Ni4BPb (P4/mmm)

Ni4BPb was modelled from Pt4BSi (C2/m) by replacing Pt by Ni, then replacing Si by Pb.

Method
r2SCAN: meta-GGA DFT (our DFT code), gave the structure
HSE06: hybrid DFT (our DFT code), relaxed for itself
PBEsol: plane-wave DFT (our DFT code), relaxed for itself

Computing times, on virtual CPUs of a shared AMD EPYC server
Method | k-points | One run
r2SCAN (our DFT code) | 11×11×7 | 47 s on 1 CPU
PBEsol (our DFT code) | 11×11×7 | 30 s on 1 CPU
LAK (VASP) | 11×11×7 | not given
HSE06 (our DFT code) | 9×9×6 | 38 s on 6 CPUs
One run is the wall time to compute the 6-atom cell from scratch, at fixed geometry with those k-points, plus any analysis of its bands, orbitals and charges, which differs between methods.

The cell's proportions changed by 29% as it relaxed. A machine-learned potential finds that this structure, once disturbed, distorts and gains at least 70 meV per atom. The properties listed below are for a state with no moment on Ni. HSE06 tends to make a metal's bands too wide and its moments too large, so a GGA is often nearer to measurement. The density of states is a broadened average over interpolated bands, and can be 20% or more from the value at the Fermi level itself.

Structure
The crystal is tetragonal (P4/mmm). Its primitive cell in POSCAR format:
Ni4BPb
1.0
2.4214 -2.4241 0.1133
2.4214 2.4241 0.1133
-0.3061 0 6.543
B Pb Ni
1 1 4
Direct
0.5 0.5 0.5
0 0 0
0 0.5 0.6806
0 0.5 0.3194
0.5 0 0.3194
0.5 0 0.6806

Properties
Property | r2SCAN | HSE06 | PBEsol
Formation energy (eV/atom) | 0.021 | 0.048 | −0.008
Volume per atom (Å³) | 12.83 | 12.75 | 12.68
Bulk modulus (GPa) | 155 | 153 | 160
Density of states at E_F (states/eV per atom) | 0.59 | 0.38 | 0.65
Shear modulus (GPa) | 47 | 36 | 48
Debye temperature from elasticity (K) | 315 | 278 | 316

It has no band gap in r2SCAN, and the states at the Fermi level are mainly Ni d. It has none in HSE06 either.

Stability
At 0 K, PBEsol finds no imaginary vibration at the zone centre, though the machine-learned potential PET-OMat-S finds it unstable, with imaginary vibration in a supercell of 24 atoms (down to 62i cm⁻¹). In r2SCAN it is unstable against its elements.